Relaxed structures: Hf3S4Se2

One point defect at a time was put into Hf3S4Se2: S vacancy (site 1 of 2); S-on-Se antisite; S interstitial. The perfect cell has 27 atoms. Its lattice was held, and the atoms relaxed.

Hf3S4Se2 (P31m), relaxed in r2SCAN+D3(BJ):
{"group": "P31m", "cell": {"a": 6.355, "c": 6.014}, "sites": [["Hf", "3c", 0, 0.6698, 0.9919], ["S", "1a", 0, 0, 0.2298], ["S", "3c", 0, 0.3355, 0.7587], ["Se", "2b", "1/3", "2/3", 0.2592]]}

Hf3S4Se2 (P31m), relaxed in rVV10:
{"group": "P31m", "cell": {"a": 6.423, "c": 5.995}, "sites": [["Hf", "3c", 0, 0.6699, 0.9911], ["S", "1a", 0, 0, 0.2332], ["S", "3c", 0, 0.3356, 0.7545], ["Se", "2b", "1/3", "2/3", 0.2649]]}

A neutral S vacancy (site 1 of 2) in Hf3S4Se2 (P31m), 27-atom cell, relaxed in r2SCAN+D3(BJ):
26
Lattice="3.1773 -5.5032 -6.0139 -6.3545 0 -6.0139 3.1773 5.5032 -6.0139" pbc="T T T"
S -0.062 0.108 -16.584
S -1.096 -1.785 -13.494
S 2.093 0.056 -13.494
Hf -2.127 -3.685 -12.175
Hf 4.255 0 -12.175
Hf 1.053 -1.823 -12.106
Hf -2.235 -0.233 -11.879
Hf 1.32 1.819 -11.879
Hf -2.257 3.909 -11.886
S -0.034 0.059 -10.724
Se -0.013 -3.664 -10.505
Se 3.179 -1.821 -10.505
Se -3.129 1.831 -10.523
Se -0.021 3.626 -10.523
Se -3.243 -1.954 -10.388
Se 3.314 1.832 -10.388
S 2.111 -3.656 -7.55
S -1.108 -1.901 -7.468
S -4.252 -0.069 -7.471
S 2.2 0.009 -7.468
S -1.064 1.844 -7.501
S 2.186 3.648 -7.471
Hf 1.047 -1.813 -6.147
Hf -2.09 0.011 -6.08
Hf 1.036 1.816 -6.08
S 0.005 -0.009 -4.656

A neutral S vacancy (site 1 of 2) in Hf3S4Se2 (P31m), 27-atom cell, relaxed in rVV10:
26
Lattice="3.2115 -5.5625 -5.9949 -6.4231 0 -5.9949 3.2115 5.5625 -5.9949" pbc="T T T"
S -0.063 0.109 -16.517
S -1.106 -1.803 -13.478
S 2.114 0.057 -13.478
Hf -2.145 -3.725 -12.153
Hf 4.298 -0.005 -12.153
Hf 1.064 -1.844 -12.071
Hf -2.255 -0.231 -11.839
Hf 1.327 1.838 -11.839
Hf -2.278 3.946 -11.848
S -0.033 0.058 -10.665
Se -3.166 1.851 -10.451
Se -0.021 3.667 -10.451
Se -0.015 -3.703 -10.439
Se 3.214 -1.838 -10.439
Se -3.28 -1.977 -10.326
Se 3.352 1.852 -10.326
S 2.133 -3.695 -7.555
S -1.123 -1.922 -7.47
S -4.295 -0.072 -7.475
S 2.226 0.011 -7.47
S -1.076 1.864 -7.501
S 2.21 3.684 -7.475
Hf 1.055 -1.828 -6.144
Hf -2.111 0.013 -6.062
Hf 1.044 1.835 -6.062
S 0.006 -0.01 -4.621

A neutral S-on-Se antisite in Hf3S4Se2 (P31m), 27-atom cell, relaxed in r2SCAN+D3(BJ):
{"group": "R3", "cell": {"a": 11.006, "c": 18.042}, "sites": [["Hf", "9b", 0.2201, 0.7769, 0.6688], ["Hf", "9b", 0.2202, 0.7765, 0.0026], ["Hf", "9b", 0.2212, 0.1121, 0.6687], ["S", "3a", 0, 0, 0.5898], ["S", "9b", 0.0009, 0.6671, 0.2564], ["S", "9b", 0.1097, 0.2215, 0.0798], ["S", "9b", 0.1099, 0.2219, 0.4135], ["S", "9b", 0.1101, 0.2225, 0.7472], ["Se", "3a", 0, 0, 0.2466], ["Se", "3a", 0, 0, 0.9131], ["Se", "9b", 0.0011, 0.334, 0.2466]]}

A neutral S-on-Se antisite in Hf3S4Se2 (P31m), 27-atom cell, relaxed in rVV10:
{"group": "R3", "cell": {"a": 11.125, "c": 17.985}, "sites": [["Hf", "9b", 0.2199, 0.7769, 0.3356], ["Hf", "9b", 0.2201, 0.7764, 0.6698], ["Hf", "9b", 0.2212, 0.1121, 0.3353], ["S", "3a", 0, 0, 0.2551], ["S", "9b", 0.0008, 0.6672, 0.9219], ["S", "9b", 0.1095, 0.2213, 0.7478], ["S", "9b", 0.1099, 0.2221, 0.0817], ["S", "9b", 0.11, 0.2224, 0.4151], ["Se", "3a", 0, 0, 0.5778], ["Se", "3a", 0, 0, 0.9115], ["Se", "9b", 0.001, 0.3338, 0.9113]]}

A neutral S interstitial in Hf3S4Se2 (P31m), 27-atom cell, relaxed in r2SCAN+D3(BJ):
28
Lattice="3.1773 -5.5032 -6.0139 -6.3545 0 -6.0139 3.1773 5.5032 -6.0139" pbc="T T T"
S -0.059 0.08 -16.648
S -0.21 1.172 -13.91
S -1.954 2.24 -13.805
S -1.01 -1.924 -13.502
S 2.188 -0.107 -13.438
Hf -2.013 0.133 -12.326
Hf -2.129 -3.618 -12.085
Hf 4.236 0.004 -12.085
Hf 1.05 -1.842 -11.973
Hf 1.162 1.826 -11.942
Hf -2.2 3.811 -11.871
S -0.069 0.029 -10.655
Se -3.131 -1.734 -10.55
Se -3.134 1.771 -10.463
Se 3.232 1.821 -10.486
Se -0.03 -3.674 -10.403
Se 3.178 -1.824 -10.392
Se -0.012 3.624 -10.436
S 2.11 -3.647 -7.464
S 2.038 0.02 -7.494
S -1.081 -1.83 -7.405
S -4.223 -0.003 -7.381
S -1.072 1.841 -7.391
S 2.041 3.657 -7.393
Hf 1.096 -1.775 -6.077
Hf -2.103 0.006 -6.019
Hf 1.031 1.812 -5.962
S 0.003 -0.023 -4.57

A neutral S interstitial in Hf3S4Se2 (P31m), 27-atom cell, relaxed in rVV10:
28
Lattice="3.2115 -5.5625 -5.9949 -6.4231 0 -5.9949 3.2115 5.5625 -5.9949" pbc="T T T"
S -0.069 0.084 -16.593
S -0.201 1.18 -13.879
S -1.968 2.265 -13.767
S -1.023 -1.941 -13.486
S 2.209 -0.118 -13.43
Hf -2.031 0.132 -12.276
Hf -2.151 -3.655 -12.064
Hf 4.277 0.004 -12.079
Hf 1.064 -1.862 -11.936
Hf 1.167 1.855 -11.888
Hf -2.22 3.854 -11.817
S -0.069 0.026 -10.588
Se -3.17 -1.761 -10.481
Se -3.173 1.79 -10.384
Se 3.268 1.831 -10.436
Se -0.01 3.671 -10.355
Se -0.033 -3.712 -10.338
Se 3.212 -1.839 -10.331
S 2.133 -3.68 -7.477
S 2.066 0.022 -7.495
S -1.099 -1.85 -7.404
S -4.266 -0.008 -7.38
S -1.085 1.861 -7.394
S 2.063 3.688 -7.399
Hf 1.108 -1.788 -6.07
Hf -2.123 0.011 -6.008
Hf 1.042 1.832 -5.943
S 0.005 -0.024 -4.535
